Relaxed structures: LuAuAl

In LuAuAl, one Lu atom in 9 was replaced by Y or Hf. All runs used one cell of 27 atoms, in which the atoms and the lattice relaxed.

LuAuAl (P31m), relaxed in HSE06:
{"group": "P31m", "cell": {"a": 7.183, "c": 4.042}, "sites": [["Al", "3c", 0, 0.7571, 0.4996], ["Au", "1a", 0, 0, 0.9994], ["Au", "2b", "1/3", "2/3", 0.5002], ["Lu", "3c", 0, 0.4146, 0.0004]]}

LuAuAl (P31m), relaxed in HISS:
{"group": "P31m", "cell": {"a": 7.166, "c": 4.043}, "sites": [["Al", "3c", 0, 0.758, 0.4997], ["Au", "1a", 0, 0, 0.9994], ["Au", "2b", "1/3", "2/3", 0.5002], ["Lu", "3c", 0, 0.415, 0.0004]]}

Y substituting for Lu in LuAuAl (P31m), 1 in 9, relaxed in r2SCAN:
27
Lattice="3.5694 -6.1824 4.0519 3.5791 6.1879 4.0517 -7.1484 -0.0056 4.0517" pbc="T T T"
Al -0.868 -1.499 2.028
Al 1.733 0.003 2.028
Al -0.867 1.502 2.033
Lu -2.955 -0.007 4.044
Lu 1.484 2.555 4.044
Au 3.563 -6.171 4.056
Lu 1.479 -2.562 4.055
Au 0.003 -0.004 4.053
Au -3.584 2.045 6.049
Au 0.022 4.126 6.049
Au -0.003 -4.121 6.08
Au -3.558 -2.057 6.103
Au 3.571 -2.058 6.08
Al -0.866 -1.498 6.083
Al 1.73 0.001 6.083
Al -0.863 1.495 6.057
Au 3.56 2.053 6.103
Lu -2.097 -3.628 8.104
Lu 1.474 -2.553 8.1
Lu -2.968 -0.002 8.108
Au -0.011 0.018 8.104
Lu 4.19 0.002 8.104
Lu 1.486 2.57 8.108
Y -2.079 3.601 8.1
Al -0.873 -1.497 10.124
Al 1.733 0.008 10.124
Al -0.863 1.495 10.147

Y substituting for Lu in LuAuAl (P31m), 1 in 9, relaxed in PBEsol:
27
Lattice="3.5526 -6.1533 4.0167 3.5632 6.1593 4.0166 -7.1157 -0.0061 4.0166" pbc="T T T"
Al -0.872 -1.508 2.01
Al 1.742 0.001 2.01
Al -0.871 1.509 2.015
Au 3.547 -6.143 4.02
Lu 1.472 -2.549 4.021
Lu -2.942 -0.009 4.009
Au 0.003 -0.005 4.017
Lu 1.478 2.543 4.009
Au -0.004 -4.103 6.027
Au -3.544 -2.048 6.049
Au 3.555 -2.048 6.027
Al -0.871 -1.506 6.031
Al 1.739 0.001 6.031
Al -0.868 1.503 6.004
Au -3.566 2.036 5.997
Au 3.546 2.045 6.049
Au 0.02 4.107 5.997
Lu -2.089 -3.612 8.034
Lu 1.466 -2.539 8.029
Lu -2.954 -0.001 8.037
Au -0.01 0.018 8.034
Lu 4.172 0.003 8.034
Lu 1.478 2.558 8.037
Y -2.07 3.585 8.029
Al -0.877 -1.505 10.037
Al 1.742 0.007 10.037
Al -0.868 1.504 10.058

Y substituting for Lu in LuAuAl (P31m), 1 in 9, relaxed in HSE06:
27
Lattice="3.5932 -6.2236 4.0497 3.6027 6.229 4.0496 -7.1958 -0.0055 4.0496" pbc="T T T"
Al -0.873 -1.51 2.025
Al 1.745 0.001 2.025
Al -0.873 1.512 2.03
Lu -2.977 -0.005 4.042
Lu 1.493 2.575 4.042
Au 3.589 -6.216 4.053
Lu 1.489 -2.579 4.052
Au 0.002 -0.003 4.052
Au -0.003 -4.149 6.076
Au -3.586 -2.071 6.093
Au 3.594 -2.072 6.076
Al -0.873 -1.509 6.08
Al 1.743 0.001 6.08
Al -0.87 1.507 6.06
Au -3.606 2.062 6.052
Au 3.586 2.07 6.093
Au 0.018 4.154 6.052
Lu -2.11 -3.649 8.099
Lu 1.486 -2.573 8.096
Lu -2.988 -0.002 8.102
Au -0.008 0.014 8.101
Lu 4.216 0.003 8.099
Lu 1.496 2.587 8.102
Y -2.093 3.626 8.096
Al -0.877 -1.509 10.122
Al 1.745 0.005 10.122
Al -0.87 1.507 10.137

Hf substituting for Lu in LuAuAl (P31m), 1 in 9, relaxed in r2SCAN:
27
Lattice="3.5523 -6.1528 4.0322 3.5512 6.1534 4.034 -7.1046 0.0012 4.034" pbc="T T T"
Al -0.864 -1.499 2
Al 1.731 -0.001 2
Al -0.861 1.492 2.002
Lu 1.467 -2.541 4.043
Lu -2.949 0.018 4.042
Au -0.006 0.01 4.034
Lu 1.459 2.563 4.042
Au -0.003 -4.107 6.046
Au -3.591 -2.055 6.007
Au 3.559 -2.051 6.046
Al -0.881 -1.496 6.049
Al 1.736 0.015 6.049
Au 3.575 2.082 6.007
Al -0.871 1.508 6.097
Au -3.534 2.072 6.097
Au -0.028 4.096 6.097
Lu -2.078 -3.59 8.06
Lu 1.483 -2.569 8.052
Lu -2.936 -0.008 8.065
Au 0.02 -0.034 8.073
Lu 4.148 0.005 8.06
Lu 1.475 2.539 8.065
Hf -2.088 3.617 8.07
Au -3.543 6.137 8.063
Al -0.872 1.511 10.049
Al -0.842 -1.508 10.103
Al 1.727 -0.025 10.103

Hf substituting for Lu in LuAuAl (P31m), 1 in 9, relaxed in PBEsol:
27
Lattice="3.5353 -6.1233 4.0044 3.533 6.123 4.006 -7.0691 0.0018 4.006" pbc="T T T"
Al -0.868 -1.502 1.988
Al 1.735 0 1.988
Al -0.864 1.497 1.988
Lu 1.46 -2.529 4.012
Lu -2.932 0.021 4.015
Au -0.006 0.01 4.007
Lu 1.448 2.55 4.015
Au -0.001 -4.087 6.005
Au -3.57 -2.044 5.962
Au 3.54 -2.043 6.005
Al -0.882 -1.502 6.006
Al 1.742 0.013 6.006
Au 3.555 2.069 5.962
Al -0.873 1.511 6.056
Au -3.519 2.061 6.058
Au -0.025 4.078 6.058
Lu -2.069 -3.574 8.004
Lu 1.476 -2.556 8
Lu -2.92 -0.011 8.009
Au 0.019 -0.033 8.016
Lu 4.129 0.004 8.004
Lu 1.47 2.524 8.009
Hf -2.08 3.603 8.014
Au -3.526 6.107 8.007
Al -0.847 -1.512 10.031
Al 1.733 -0.023 10.031
Al -0.874 1.513 9.979

Hf substituting for Lu in LuAuAl (P31m), 1 in 9, relaxed in HSE06:
27
Lattice="3.5732 -6.1889 4.0356 3.574 6.1902 4.0369 -7.1479 0 4.0369" pbc="T T T"
Al -0.869 -1.507 2
Al 1.74 -0.001 2
Al -0.866 1.5 2.002
Lu 1.476 -2.556 4.044
Lu -2.967 0.019 4.045
Au -0.006 0.01 4.037
Lu 1.467 2.579 4.045
Au -3.616 -2.069 6.005
Au 3.599 2.097 6.005
Au -0.002 -4.132 6.051
Au 3.58 -2.064 6.051
Al -0.885 -1.505 6.053
Al 1.746 0.014 6.053
Al -0.875 1.516 6.103
Au -3.551 2.087 6.109
Au -0.032 4.119 6.109
Lu -2.091 -3.611 8.065
Lu 1.493 -2.586 8.058
Lu -2.954 -0.011 8.07
Au 0.019 -0.033 8.08
Lu 4.173 0.005 8.065
Lu 1.486 2.552 8.07
Hf -2.102 3.64 8.078
Au -3.561 6.168 8.069
Al -0.846 -1.517 10.112
Al 1.736 -0.026 10.112
Al -0.877 1.519 10.057

Hf substituting for Lu in LuAuAl (P31m), 1 in 9, relaxed in HISS:
27
Lattice="3.567 -6.1782 4.0301 3.5675 6.1792 4.0312 -7.1351 0 4.0312" pbc="T T T"
Al -0.867 -1.501 1.997
Al 1.733 0 1.997
Al -0.863 1.494 1.999
Lu 1.474 -2.554 4.038
Lu -2.966 0.018 4.04
Au -0.006 0.011 4.032
Lu 1.467 2.578 4.04
Au -0.002 -4.125 6.042
Au -3.61 -2.065 5.996
Au 3.573 -2.06 6.042
Al -0.882 -1.5 6.045
Al 1.74 0.014 6.045
Au 3.594 2.093 5.996
Al -0.871 1.509 6.094
Au -3.544 2.084 6.101
Au -0.033 4.111 6.101
Lu 1.492 -2.584 8.047
Lu -2.086 -3.603 8.054
Lu -2.95 -0.011 8.058
Au 0.02 -0.035 8.069
Lu 4.163 0.005 8.054
Lu 1.484 2.55 8.058
Hf -2.097 3.632 8.068
Au -3.555 6.157 8.057
Al -0.873 1.512 10.044
Al -0.843 -1.511 10.098
Al 1.73 -0.026 10.098
